Relaxed structures: AgSbBr4

Sheets with different numbers of (100) layers were taken from layered AgSbBr4, stacked as in the bulk. Indices refer to the conventional cell of the ordered crystal (P2/m). Each sheet stands free in vacuum, and its atoms and in-plane lattice relaxed.

A sheet of AgSbBr4 (P2/m), 1 layer, relaxed in PBE+D3(BJ) (VASP):
6
Lattice="4.0459 0 0 0 7.1586 0 0 0 16.3645" pbc="T T F"
Br 0 2.534 6.455
Br 2.023 5.924 6.656
Ag 0 0 8.182
Sb 2.023 3.579 8.182
Br 2.023 1.235 9.708
Br 0 4.625 9.91

A sheet of AgSbBr4 (P2/m), 2 layers, relaxed in PBE+D3(BJ) (VASP):
12
Lattice="4.0523 0 0 0 7.1342 0 0 0 22.6053" pbc="T T F"
Br 0 2.51 6.426
Br 2.026 5.926 6.661
Sb 2.026 3.584 8.142
Ag 0 0.037 8.236
Br 2.026 1.245 9.74
Br 0 4.64 9.84
Br 0 2.282 12.765
Br 2.026 5.678 12.865
Ag 0 6.885 14.369
Sb 2.026 3.339 14.464
Br 2.026 0.996 15.944
Br 0 4.412 16.179

A sheet of AgSbBr4 (P2/m), 3 layers, relaxed in PBE+D3(BJ) (VASP):
18
Lattice="4.0537 0 0 0 7.1309 0 0 0 28.8461" pbc="T T F"
Br 0 2.506 6.42
Br 2.027 5.917 6.648
Sb 2.027 3.577 8.136
Ag 0 0.029 8.22
Br 2.027 1.235 9.725
Br 0 4.635 9.835
Br 0 2.263 12.739
Br 2.027 5.693 12.873
Sb 2.027 3.354 14.423
Ag 0 6.919 14.423
Br 2.027 1.015 15.973
Br 0 4.444 16.107
Br 0 2.073 19.011
Br 2.027 5.472 19.121
Ag 0 6.678 20.627
Sb 2.027 3.13 20.711
Br 2.027 0.791 22.199
Br 0 4.202 22.426
